Relaxed structures: Sn4Si4C5Ge3

Biaxial strain was applied to Sn4Si4C5Ge3 in the (100) plane. Positive strain is tensile. Indices refer to the conventional cell of the ordered crystal (Pm). The atoms and the rest of the lattice relaxed, so that the only stress is the imposed one.

Sn4Si4C5Ge3 (Pm), -0.75% biaxial strain in the (100) plane, relaxed in r2SCAN:
{"group": "Pm", "cell": {"a": 6.394, "b": 3.506, "c": 11.996, "beta": 90.04}, "sites": [["C", "1a", 0.1974, 0, 0.699], ["C", "1a", 0.8022, 0, 0.4359], ["C", "1a", 0.8405, 0, 0.9305], ["C", "1b", 0.3284, 0.5, 0.912], ["C", "1b", 0.3649, 0.5, 0.4401], ["Ge", "1a", 0.1584, 0, 0.2044], ["Ge", "1b", 0.6391, 0.5, 0.668], ["Ge", "1b", 0.6539, 0.5, 0.1953], ["Si", "1a", 0.8266, 0, 0.278], ["Si", "1b", 0.3119, 0.5, 0.7537], ["Si", "1b", 0.3363, 0.5, 0.2837], ["Si", "1b", 0.6597, 0.5, 0.4758], ["Sn", "1a", 0.1688, 0, 0.9859], ["Sn", "1a", 0.1805, 0, 0.5065], ["Sn", "1a", 0.8716, 0, 0.752], ["Sn", "1b", 0.6598, 0.5, 0.9793]]}

Sn4Si4C5Ge3 (Pm), -0.75% biaxial strain in the (100) plane, relaxed in PBEsol:
{"group": "Pm", "cell": {"a": 6.379, "b": 3.484, "c": 11.987, "beta": 90.18}, "sites": [["C", "1a", 0.1973, 0, 0.6988], ["C", "1a", 0.8054, 0, 0.4369], ["C", "1a", 0.8403, 0, 0.9306], ["C", "1b", 0.3279, 0.5, 0.9118], ["C", "1b", 0.3659, 0.5, 0.441], ["Ge", "1a", 0.1578, 0, 0.2036], ["Ge", "1b", 0.6367, 0.5, 0.6672], ["Ge", "1b", 0.6528, 0.5, 0.1947], ["Si", "1a", 0.8274, 0, 0.2788], ["Si", "1b", 0.3098, 0.5, 0.7534], ["Si", "1b", 0.3366, 0.5, 0.2847], ["Si", "1b", 0.6624, 0.5, 0.4749], ["Sn", "1a", 0.1685, 0, 0.9857], ["Sn", "1a", 0.1806, 0, 0.5069], ["Sn", "1a", 0.8717, 0, 0.7522], ["Sn", "1b", 0.6587, 0.5, 0.9787]]}

Sn4Si4C5Ge3 (Pm), -1.5% biaxial strain in the (100) plane, relaxed in r2SCAN:
{"group": "Pm", "cell": {"a": 6.423, "b": 3.479, "c": 11.905, "beta": 90.09}, "sites": [["C", "1a", 0.1971, 0, 0.6987], ["C", "1a", 0.8017, 0, 0.4364], ["C", "1a", 0.8417, 0, 0.9306], ["C", "1b", 0.3291, 0.5, 0.9124], ["C", "1b", 0.3664, 0.5, 0.4404], ["Ge", "1a", 0.1568, 0, 0.2046], ["Ge", "1b", 0.6377, 0.5, 0.6687], ["Ge", "1b", 0.6525, 0.5, 0.1948], ["Si", "1a", 0.8266, 0, 0.2779], ["Si", "1b", 0.3115, 0.5, 0.7536], ["Si", "1b", 0.3371, 0.5, 0.2836], ["Si", "1b", 0.6599, 0.5, 0.476], ["Sn", "1a", 0.1685, 0, 0.9861], ["Sn", "1a", 0.1811, 0, 0.5061], ["Sn", "1a", 0.8726, 0, 0.7512], ["Sn", "1b", 0.6598, 0.5, 0.9787]]}

Sn4Si4C5Ge3 (Pm), -1.5% biaxial strain in the (100) plane, relaxed in PBEsol:
{"group": "Pm", "cell": {"a": 6.41, "b": 3.457, "c": 11.896, "beta": 90.25}, "sites": [["C", "1a", 0.1968, 0, 0.6984], ["C", "1a", 0.8052, 0, 0.4375], ["C", "1a", 0.8417, 0, 0.9306], ["C", "1b", 0.3287, 0.5, 0.9123], ["C", "1b", 0.3674, 0.5, 0.4413], ["Ge", "1a", 0.156, 0, 0.204], ["Ge", "1b", 0.635, 0.5, 0.6678], ["Ge", "1b", 0.6514, 0.5, 0.1943], ["Si", "1a", 0.8272, 0, 0.2788], ["Si", "1b", 0.3093, 0.5, 0.7534], ["Si", "1b", 0.3373, 0.5, 0.2845], ["Si", "1b", 0.6625, 0.5, 0.4751], ["Sn", "1a", 0.1684, 0, 0.9861], ["Sn", "1a", 0.1812, 0, 0.5063], ["Sn", "1a", 0.8729, 0, 0.7514], ["Sn", "1b", 0.6589, 0.5, 0.978]]}

Sn4Si4C5Ge3 (Pm), -2.25% biaxial strain in the (100) plane, relaxed in r2SCAN:
{"group": "Pm", "cell": {"a": 6.45, "b": 3.453, "c": 11.815, "beta": 90.17}, "sites": [["C", "1a", 0.1965, 0, 0.6983], ["C", "1a", 0.802, 0, 0.437], ["C", "1a", 0.8431, 0, 0.9306], ["C", "1b", 0.33, 0.5, 0.9128], ["C", "1b", 0.3677, 0.5, 0.4407], ["Ge", "1a", 0.155, 0, 0.2049], ["Ge", "1b", 0.636, 0.5, 0.6693], ["Ge", "1b", 0.6509, 0.5, 0.1945], ["Si", "1a", 0.8264, 0, 0.2779], ["Si", "1b", 0.311, 0.5, 0.7535], ["Si", "1b", 0.3373, 0.5, 0.2834], ["Si", "1b", 0.6603, 0.5, 0.4763], ["Sn", "1a", 0.1686, 0, 0.9865], ["Sn", "1a", 0.1816, 0, 0.5055], ["Sn", "1a", 0.8736, 0, 0.7505], ["Sn", "1b", 0.6601, 0.5, 0.9782]]}

Sn4Si4C5Ge3 (Pm), -2.25% biaxial strain in the (100) plane, relaxed in PBEsol:
{"group": "Pm", "cell": {"a": 6.449, "b": 3.431, "c": 11.806, "beta": 90.32}, "sites": [["C", "1a", 0.1965, 0, 0.6981], ["C", "1a", 0.8044, 0, 0.4381], ["C", "1a", 0.8434, 0, 0.9306], ["C", "1b", 0.3296, 0.5, 0.9129], ["C", "1b", 0.3695, 0.5, 0.4416], ["Ge", "1a", 0.1537, 0, 0.2046], ["Ge", "1b", 0.6331, 0.5, 0.6685], ["Ge", "1b", 0.6498, 0.5, 0.1937], ["Si", "1a", 0.8266, 0, 0.279], ["Si", "1b", 0.3088, 0.5, 0.7535], ["Si", "1b", 0.3384, 0.5, 0.2845], ["Si", "1b", 0.6625, 0.5, 0.4754], ["Sn", "1a", 0.1682, 0, 0.9865], ["Sn", "1a", 0.1818, 0, 0.5055], ["Sn", "1a", 0.8745, 0, 0.7505], ["Sn", "1b", 0.6592, 0.5, 0.9771]]}

Sn4Si4C5Ge3 (Pm), -2.25% biaxial strain in the (100) plane, other dimensions held, relaxed in r2SCAN:
{"group": "Pm", "cell": {"a": 6.363, "b": 3.453, "c": 11.815, "beta": 90.01}, "sites": [["C", "1a", 0.1967, 0, 0.6981], ["C", "1a", 0.8052, 0, 0.4372], ["C", "1a", 0.841, 0, 0.9311], ["C", "1b", 0.3285, 0.5, 0.9122], ["C", "1b", 0.366, 0.5, 0.4409], ["Ge", "1a", 0.1579, 0, 0.204], ["Ge", "1b", 0.637, 0.5, 0.6684], ["Ge", "1b", 0.6532, 0.5, 0.1946], ["Si", "1a", 0.8278, 0, 0.278], ["Si", "1b", 0.3105, 0.5, 0.7531], ["Si", "1b", 0.3374, 0.5, 0.2839], ["Si", "1b", 0.6614, 0.5, 0.4759], ["Sn", "1a", 0.1681, 0, 0.9864], ["Sn", "1a", 0.1791, 0, 0.5059], ["Sn", "1a", 0.8719, 0, 0.7515], ["Sn", "1b", 0.6583, 0.5, 0.9788]]}

Sn4Si4C5Ge3 (Pm), -2.25% biaxial strain in the (100) plane, other dimensions held, relaxed in PBEsol:
{"group": "Pm", "cell": {"a": 6.35, "b": 3.431, "c": 11.806, "beta": 90.11}, "sites": [["C", "1a", 0.1958, 0, 0.6977], ["C", "1a", 0.8095, 0, 0.4384], ["C", "1a", 0.8406, 0, 0.9312], ["C", "1b", 0.3277, 0.5, 0.912], ["C", "1b", 0.3674, 0.5, 0.4418], ["Ge", "1a", 0.1577, 0, 0.2034], ["Ge", "1b", 0.634, 0.5, 0.6675], ["Ge", "1b", 0.6527, 0.5, 0.1942], ["Si", "1a", 0.829, 0, 0.2789], ["Si", "1b", 0.3078, 0.5, 0.7529], ["Si", "1b", 0.3381, 0.5, 0.2848], ["Si", "1b", 0.6644, 0.5, 0.475], ["Sn", "1a", 0.1674, 0, 0.9863], ["Sn", "1a", 0.1794, 0, 0.5061], ["Sn", "1a", 0.8716, 0, 0.7517], ["Sn", "1b", 0.6569, 0.5, 0.9782]]}
